TaReSe4 (P2/m)

This crystal was derived from TaPtS4 (P2/m; itself made from PtSe2 by substitution) by replacing S by Se, then replacing Pt by Re.

Method
VASP relaxed the cell in rev-vdW-DF2, with PBE PAW potentials (Se, Ta_pv, Re), a 450 eV cutoff, Gaussian smearing of 0.1 eV.

Computing times, on virtual CPUs of a shared server
Method | k-points | One run
rev-vdW-DF2 (VASP) | 6×10×6 | 2.2 min on 2 CPUs
rSCAN (VASP) | 6×10×6 | 5.7 min on 4 CPUs
One run is the wall time to compute the 6-atom cell from scratch, at fixed geometry with those k-points, plus any analysis of its bands, orbitals and charges, which differs between methods.

The cell's proportions changed by 23% as it relaxed. A machine-learned potential finds that this structure, once disturbed, distorts and gains at least 145 meV per atom. The density of states is a broadened average over interpolated bands, and can be 20% or more from the value at the Fermi level itself.

Structure
The crystal is monoclinic, P2/m (No. 10), with a = 5.773 Å, b = 3.336 Å, c = 6.511 Å, β = 90.1°. Its sites are Se 2n (0.160, 1/2, 0.741), 2m (0.329, 0, 0.264); Ta 1e (1/2, 1/2, 0); Re 1a (0, 0, 0).

Properties
Formation energy (eV/atom): rev-vdW-DF2 gives −0.452
Volume per atom (Å³): rev-vdW-DF2 gives 20.90
Density of states at E_F (states/eV per atom): rev-vdW-DF2 gives 0.33

It has no band gap in rev-vdW-DF2, and the states at the Fermi level are mainly Re d and Se p.